Relaxed structures: Li2PbGeCl6

In Li2PbGeCl6, one Ge atom in 4 was replaced by Ga or Sb. All runs used one cell of 40 atoms, in which the atoms and the lattice relaxed.

Li2PbGeCl6 (R3), relaxed in r2SCAN:
{"group": "R3", "cell": {"a": 6.879, "c": 18.183}, "sites": [["Cl", "9b", 0.0722, 0.3453, 0.5785], ["Cl", "9b", 0.0959, 0.745, 0.0761], ["Ge", "3a", 0, 0, 0.33], ["Li", "3a", 0, 0, 0.5224], ["Li", "3a", 0, 0, 0.9989], ["Pb", "3a", 0, 0, 0.8105]]}

Ga substituting for Ge in Li2PbGeCl6 (R3), 1 in 4, spin-polarized, relaxed in r2SCAN:
{"group": "R3", "cell": {"a": 13.72, "c": 18.212}, "sites": [["Cl", "9b", 0.0328, 0.3599, 0.4228], ["Cl", "9b", 0.0344, 0.8598, 0.4228], ["Cl", "9b", 0.0467, 0.6732, 0.9238], ["Cl", "9b", 0.0497, 0.1758, 0.9234], ["Cl", "9b", 0.1295, 0.4538, 0.9253], ["Cl", "9b", 0.1442, 0.6729, 0.4209], ["Cl", "9b", 0.1588, 0.0346, 0.5919], ["Cl", "9b", 0.1621, 0.1308, 0.0876], ["Ga", "3a", 0, 0, 0.6626], ["Ge", "9b", 0.1654, 0.8313, 0.0036], ["Li", "3a", 0, 0, 0.0006], ["Li", "3a", 0, 0, 0.4745], ["Li", "9b", 0.0027, 0.5015, 0.4765], ["Li", "9b", 0.1658, 0.3347, 0.3352], ["Pb", "3a", 0, 0, 0.1887], ["Pb", "9b", 0.1683, 0.831, 0.5234]]}

Ga substituting for Ge in Li2PbGeCl6 (R3), 1 in 4, spin-polarized, relaxed in PBEsol:
{"group": "R3", "cell": {"a": 13.416, "c": 17.826}, "sites": [["Cl", "9b", 0.0229, 0.3526, 0.419], ["Cl", "9b", 0.0273, 0.8529, 0.4194], ["Cl", "9b", 0.0384, 0.6717, 0.9225], ["Cl", "9b", 0.044, 0.1752, 0.9226], ["Cl", "9b", 0.1352, 0.4593, 0.923], ["Cl", "9b", 0.1578, 0.0275, 0.5894], ["Cl", "9b", 0.1588, 0.672, 0.4177], ["Cl", "9b", 0.164, 0.1414, 0.0852], ["Ga", "3a", 0, 0, 0.6781], ["Ge", "9b", 0.1644, 0.8303, 0.011], ["Li", "3a", 0, 0, 0.4847], ["Li", "3a", 0, 0, 0.9985], ["Li", "9b", 0.0035, 0.5019, 0.4816], ["Li", "9b", 0.1649, 0.3363, 0.3312], ["Pb", "3a", 0, 0, 0.1913], ["Pb", "9b", 0.1654, 0.3351, 0.5257]]}

Sb substituting for Ge in Li2PbGeCl6 (R3), 1 in 4, spin-polarized, relaxed in r2SCAN:
{"group": "R3", "cell": {"a": 13.759, "c": 18.237}, "sites": [["Cl", "9b", 0.0015, 0.2938, 0.7501], ["Cl", "9b", 0.036, 0.1709, 0.9307], ["Cl", "9b", 0.0433, 0.6843, 0.9272], ["Cl", "9b", 0.0446, 0.8718, 0.4134], ["Cl", "9b", 0.1233, 0.4473, 0.9196], ["Cl", "9b", 0.1411, 0.6767, 0.4278], ["Cl", "9b", 0.1563, 0.1379, 0.095], ["Cl", "9b", 0.1645, 0.0571, 0.5808], ["Ge", "9b", 0.0025, 0.4957, 0.6714], ["Li", "3a", 0, 0, 0.0077], ["Li", "3a", 0, 0, 0.4727], ["Li", "9b", 0.1637, 0.8299, 0.3304], ["Li", "9b", 0.1638, 0.8267, 0.8135], ["Pb", "3a", 0, 0, 0.1963], ["Pb", "9b", 0.0104, 0.4954, 0.1875], ["Sb", "3a", 0, 0, 0.6786]]}

Sb substituting for Ge in Li2PbGeCl6 (R3), 1 in 4, spin-polarized, relaxed in PBEsol:
{"group": "R3", "cell": {"a": 13.494, "c": 17.975}, "sites": [["Cl", "9b", 0.0003, 0.3021, 0.7486], ["Cl", "9b", 0.0314, 0.1712, 0.9287], ["Cl", "9b", 0.0327, 0.8606, 0.4123], ["Cl", "9b", 0.0374, 0.6828, 0.9264], ["Cl", "9b", 0.1299, 0.454, 0.9198], ["Cl", "9b", 0.1492, 0.6756, 0.4264], ["Cl", "9b", 0.1581, 0.1446, 0.0917], ["Cl", "9b", 0.1658, 0.053, 0.5794], ["Ge", "9b", 0.0034, 0.4971, 0.6774], ["Li", "3a", 0, 0, 0.0046], ["Li", "3a", 0, 0, 0.4739], ["Li", "9b", 0.0017, 0.5038, 0.996], ["Li", "9b", 0.1648, 0.829, 0.8178], ["Pb", "3a", 0, 0, 0.1967], ["Pb", "9b", 0.0102, 0.4977, 0.1897], ["Sb", "3a", 0, 0, 0.68]]}
